Cubic La4MgZn3 from first principles

La4MgZn3 was derived from LaZn (Pm-3m) by replacing 25% of the Zn by Mg in an ordered pattern.

How was it computed?
Structure relaxed by PBE in a DFT program. Relaxed separately: the machine-learned potential PET-MAD-S 1.6.

Computing times, on virtual CPUs of a shared Intel Xeon (Granite Rapids) server
Method | k-points | One run
PBE | 7×7×7 | 54 s on 1 CPU
r2SCAN | 7×7×7 | 50 s on 1 CPU
PET-MAD-S 1.6 | n/a | under 1 s on 1 CPU
One run is the wall time to compute the 8-atom cell from scratch, at fixed geometry with those k-points, plus any analysis of its bands, orbitals and charges, which differs between methods.

The density of states is a broadened average over interpolated bands, and can be 20% or more from the value at the Fermi level itself.

Where are the atoms?
The crystal is cubic (Im-3m). Its primitive cell in extended XYZ format, in Å:
8
Lattice="3.8106 3.8106 3.8106 -3.8106 3.8106 -3.8106 -3.8106 -3.8106 3.8106" pbc="T T T"
Mg 1.905 1.905 1.905
Zn -1.905 1.905 1.905
Zn -1.905 -1.905 1.905
Zn -1.905 1.905 -1.905
La 0 0 0
La -3.811 0 0
La 0 0 3.811
La 0 3.811 0

What does the calculation predict?
Property | PBE | PET-MAD-S 1.6
Formation energy (eV/atom) | −0.244 | −0.239
Volume per atom (Å³) | 27.67 | 27.49
Bulk modulus (GPa) | 42 | 39
Density of states within 0.4 eV of E_F (states/eV per atom) | 1.01 | n/a
Shear modulus (GPa) | 23 | 14
Debye temperature from elasticity (K) | 219 | 172

It has no band gap in PBE, and the states at the Fermi level are mainly La d.

What is known of its stability?
At 0 K, PBE finds no imaginary vibration at the zone centre, though r2SCAN in a DFT program finds it unstable, with imaginary vibration at the zone centre (down to 27i cm⁻¹). Its PBE energy of mixing from LaZn and LaMg in the Pm-3m structure is +21 meV/atom.